Crystal record: Al2HfVN4 (R3m)

Al2HfVN4 was derived from Cr2HfVN4 (R3m; itself made from HfN by substitution) by replacing Cr by Al.

How was it computed?
The geometry is from PBEsol (VASP, 520 eV cutoff) under symmetry constraints. Values from the machine-learned potential SevenNet-l3i5 follow a separate relaxation.

Computing times, on virtual CPUs of a shared Intel Xeon server
Method | k-points | One run
PBEsol (VASP) | 13×13×13 | not given
r2SCAN (VASP) | 13×13×13 | not given
SevenNet-l3i5 | n/a | 1.2 s on 1 CPU
PBEsol+DMFT (w2dynamics) | 14×14×14 | 11 min on 8 CPUs
One run is the wall time to compute the 8-atom cell from scratch, at fixed geometry with those k-points, plus any analysis of its bands, orbitals and charges, which differs between methods. DMFT's k-points and times are for primitive cells, which can have fewer atoms, and one run covers its bands and all the iterations of its loop.

A machine-learned potential finds that this structure, once disturbed, distorts and gains at least 5 meV per atom. Bulk Al2HfVN4 was computed without spin, since parallel spins gain little or nothing in it. At its relaxed geometry under PBEsol, an antiparallel start keeps its moments and ends about 10 meV per magnetic atom lower, which may be the k-mesh's error, so whether it is magnetic is left open. The density of states is a broadened average over interpolated bands, and can be 20% or more from the value at the Fermi level itself.

Where are the atoms?
Trigonal, R3m (No. 160, hexagonal axes), with a = 2.965 Å, c = 29.008 Å
N 3a (0, 0, 0.6197), 3a (0, 0, 0.8714), 3a (0, 0, 0.1260), 3a (0, 0, 0.3806)
V 3a (0, 0, 0.2503)
Al 3a (0, 0, 0.5007), 3a (0, 0, 0.7537)
Hf 3a (0, 0, 0.9976)

What is known of its stability?
At 0 K, SevenNet-l3i5 finds no imaginary vibration in a supercell of 32 atoms.

What does the calculation predict?
Formation energy (eV/atom): PBEsol gives −1.412, SevenNet-l3i5 gives −1.254
Volume per atom (Å³): PBEsol gives 9.20, SevenNet-l3i5 gives 9.56
Bulk modulus (GPa): SevenNet-l3i5 gives 304
Density of states at E_F (states/eV per atom): PBEsol gives 0.22

It has no band gap in PBEsol, and the states at the Fermi level are mainly V d. Dynamical mean-field theory (PBEsol+DMFT in w2dynamics; U = 5.8 eV and J = 0.64 eV on V d; a static U of 6 eV on N p) describes the paramagnet at 600 K. Such results depend on U and J, and some true Mott insulators stay metals. The paramagnet is a Fermi liquid. It has a mass enhancement of 1.6 and no large unscreened d moment.